Computed properties of CaFeCoSb2 (I-4m2)

CaFeCoSb2 was derived from CaFeCoAs2 (I-4m2; itself made from CaFe2As2 by substitution) by replacing As by Sb.

Structure relaxed by PBE in the program VASP. Also run on that structure: r2SCAN (GPAW). Relaxed separately: the machine-learned potential PET-OMat-S.

Computing times, on virtual CPUs of a shared server
Method | k-points | One run
PBE (VASP) | 10×10×10 | not given
r2SCAN (GPAW) | 10×10×10 | 13 min on 8 CPUs
PET-OMat-S | n/a | under 1 s on 1 CPU
One run is the wall time to compute the 5-atom cell from scratch, at fixed geometry with those k-points, plus any analysis of its bands, orbitals and charges, which differs between methods.

The density of states is a broadened average over interpolated bands, and can be 20% or more from the value at the Fermi level itself. Bulk CaFeCoSb2 was computed with parallel spins. At its relaxed geometry under PBE, the lower of two antiparallel starts ends about 60 meV per magnetic atom lower, so the moment, gap and stability given are not the ground state's.

Property | PBE | PET-OMat-S | r2SCAN
Formation energy (eV/atom) | −0.245 | −0.246 | n/a
Spin moment per atom (μB) | 0.36 | n/a | 0.72
Volume per atom (Å³) | 20.67 | 20.26 | n/a
Bulk modulus (GPa) | n/a | 72 | n/a
Density of states at E_F (states/eV per atom) | 0.93 | n/a | 0.49

It has no band gap in PBE, and the states at the Fermi level are mainly Fe d and Co d.

At 0 K, PET-OMat-S finds no imaginary vibration in a supercell of 40 atoms.

Tetragonal, I-4m2 (No. 119), with a = 4.350 Å, c = 10.924 Å
Ca 2b (0, 0, 1/2)
Fe 2c (0, 1/2, 1/4)
Co 2d (1/2, 0, 1/4)
Sb 4e (0, 0, 0.1377)